Hexagonal Zr3MoC2N2 from first principles

This crystal was modelled from Zr3NbC2N2 (P-6m2; itself made from ZrN by substitution) by replacing Nb by Mo.

Method
r2SCAN: meta-GGA DFT (our DFT code), gave the structure
PBEsol: plane-wave DFT (our DFT code), relaxed for itself

Computing times, on virtual CPUs of a shared AMD EPYC server
Method | k-points | One run
r2SCAN (our DFT code) | 13×13×3 | 39 s on 1 CPU
PBEsol (our DFT code) | 13×13×3 | 22 s on 1 CPU
r2SCAN+D3(BJ)-ATM (our DFT code) | 13×13×3 | 19 s on 1 CPU
r2SCAN-L (VASP) | 13×13×3 | not given
HSE06 (our DFT code) | 11×11×3 | 44 s on 4 CPUs
One run is the wall time to compute the 8-atom cell from scratch, at fixed geometry with those k-points, plus any analysis of its bands, orbitals and charges, which differs between methods.

The formation energy's elemental references include diamond-cubic C. The resistivity is only the part that phonons cause in a perfect, ordered crystal, by the Boltzmann equation with harmonic phonons and no thermal expansion. In tests, half of 74 compounds measured 1.1 to 2 times r2SCAN's value, or 1.2 to 2.1 times PBEsol's, in part from their defects. A quarter measured more, carbides often several times as much, and a few about a third less than was computed. The mean over directions is the inverse of the mean conductivity, and is near a polycrystal's value.

Structure
data_Zr3MoC2N2
_symmetry_space_group_name_H-M 'P-6m2'
_symmetry_Int_Tables_number 187
_cell_length_a 3.151
_cell_length_b 3.151
_cell_length_c 10.913
_cell_angle_alpha 90
_cell_angle_beta 90
_cell_angle_gamma 120
loop_
_atom_site_label
_atom_site_fract_x
_atom_site_fract_y
_atom_site_fract_z
C1 0.6667 0.3333 0.1139
N1 0.6667 0.3333 0.374
Zr1 0.3333 0.6667 0.2461
Zr2 0 0 0.5
Mo1 0 0 0

Properties
Formation energy (eV/atom): r2SCAN gives −1.187, PBEsol gives −1.166
Volume per atom (Å³): r2SCAN gives 11.73, PBEsol gives 11.47
Resistivity from phonons at 300 K (mean over directions), in μΩ cm: r2SCAN gives 49.6, PBEsol gives 37.5
Bulk modulus (GPa): PBEsol gives 279

It has no band gap in r2SCAN, and the states at the Fermi level are mainly Zr d. It has none in HSE06 either.

Stability
At 0 K, r2SCAN finds no imaginary vibration in a supercell of 400 atoms.